Relaxed structures: SnGeSiO6

In SnGeSiO6, every Sn atom was replaced by Zr or Hf. Each began in the structure of SnGeSiO6, and the atoms and the lattice relaxed within its symmetry.

SnGeSiO6 (P2), unstable to distortion according to a learned potential, relaxed in PBE (SIESTA):
{"group": "P2", "cell": {"a": 5.453, "b": 6.05, "c": 5.516, "beta": 118.92}, "sites": [["Ge", "1b", 0, 0.6714, 0.5], ["O", "2e", 0.1531, 0.5098, 0.8073], ["O", "2e", 0.2331, 0.841, 0.4484], ["O", "2e", 0.3776, 0.1502, 0.2193], ["Si", "1d", 0.5, 0.9962, 0.5], ["Sn", "1c", 0.5, 0.3304, 0]]}
